Relaxed structures: LaCuZr2N4

In LaCuZr2N4, one Cu atom in 4 was replaced by Zn or Pb. All runs used one cell of 32 atoms, in which the atoms and the lattice relaxed.

LaCuZr2N4 (P21/m), relaxed in r2SCAN (VASP):
{"group": "P2_1/m", "cell": {"a": 3.33, "b": 11.245, "c": 5.763, "beta": 106.79}, "sites": [["Cu", "2e", 0.162, 0.75, 0.3233], ["La", "2e", 0.1024, 0.25, 0.205], ["N", "2a", 0, 0, 0], ["N", "2e", 0.4426, 0.25, 0.8857], ["N", "4f", 0.2641, 0.6067, 0.5282], ["Zr", "4f", 0.3655, 0.0556, 0.7312]]}

LaCuZr2N4 (started in P21/m), relaxed in PBEsol (Quantum ESPRESSO) (doubtful: it relaxed to a cell whose proportions differ from the given one's by over 8%):
{"group": "Cmcm", "cell": {"a": 3.303, "b": 10.956, "c": 11.136}, "sites": [["Cu", "4c", 0, 0.1606, 0.25], ["La", "4c", 0, 0.1038, 0.75], ["N", "4a", 0, 0, 0], ["N", "4c", 0, 0.4431, 0.75], ["N", "8f", 0, 0.2648, 0.1076], ["Zr", "8f", 0, 0.366, 0.5553]]}

Zn substituting for Cu in LaCuZr2N4 (P21/m), 1 in 4, relaxed in r2SCAN (VASP):
32
Lattice="-1.6653 5.522 0 6.6616 0.0001 0 -3.3308 0 -11.2583" pbc="T T T"
Zr -3.356 4.042 -10.697
Zr 0.025 4.049 -10.695
N 1.664 2.579 -10.056
N -1.665 2.591 -10.03
La 3.322 1.123 -8.444
La 0.013 1.184 -8.444
Cu 1.679 3.727 -8.444
Zn -1.676 3.757 -8.444
N -3.314 4.88 -8.444
N -0.017 4.862 -8.444
N -1.665 2.591 -6.857
N 1.664 2.579 -6.831
Zr 0.025 4.049 -6.192
Zr 3.305 4.042 -6.191
N -0.001 0.001 -5.614
N 1.666 5.516 -5.628
Zr -1.659 1.458 -4.995
Zr 1.659 1.469 -5.006
N -0.003 2.941 -4.411
N 3.333 2.942 -4.411
N 1.665 0.642 -2.801
N 4.996 0.642 -2.829
Cu -0.001 1.796 -2.811
Cu 3.33 1.796 -2.818
La -1.665 4.384 -2.832
La 1.665 4.384 -2.797
N 0.002 2.942 -1.218
N 3.328 2.941 -1.218
Zr 1.671 1.458 -0.634
Zr 4.99 1.469 -0.624
N 3.33 0.001 -0.015
N -1.664 5.516 -0.001

Zn substituting for Cu in LaCuZr2N4 (P21/m), 1 in 4, relaxed in PBEsol (Quantum ESPRESSO) (doubtful: it relaxed to a cell whose proportions differ from the given one's by over 8%):
32
Lattice="-1.6519 5.4829 0 6.608 0.0001 0 -3.304 0 -11.1555" pbc="T T T"
Zr -3.329 4.016 -10.597
Zr 0.024 4.022 -10.596
N 1.651 2.556 -9.955
N -1.651 2.567 -9.936
La 3.294 1.128 -8.367
La 0.013 1.179 -8.367
Zn -1.661 3.736 -8.367
Cu 1.662 3.708 -8.367
N -0.011 4.836 -8.367
N -3.293 4.852 -8.367
N -1.651 2.567 -6.798
N 1.651 2.556 -6.778
Zr 0.024 4.022 -6.137
Zr 3.28 4.016 -6.136
N -0.001 0 -5.566
N 1.653 5.479 -5.577
Zr 1.647 1.456 -4.961
Zr -1.647 1.446 -4.95
N -0.002 2.924 -4.362
N 3.306 2.925 -4.362
N 1.652 0.632 -2.778
N 4.956 0.632 -2.799
Cu 0 1.776 -2.786
Cu 3.304 1.776 -2.792
La -1.652 4.345 -2.804
La 1.652 4.345 -2.774
N 0.002 2.925 -1.216
N 3.302 2.925 -1.216
Zr 1.657 1.446 -0.628
Zr 4.951 1.457 -0.617
N 3.303 0 -0.012
N -1.651 5.479 -0.001
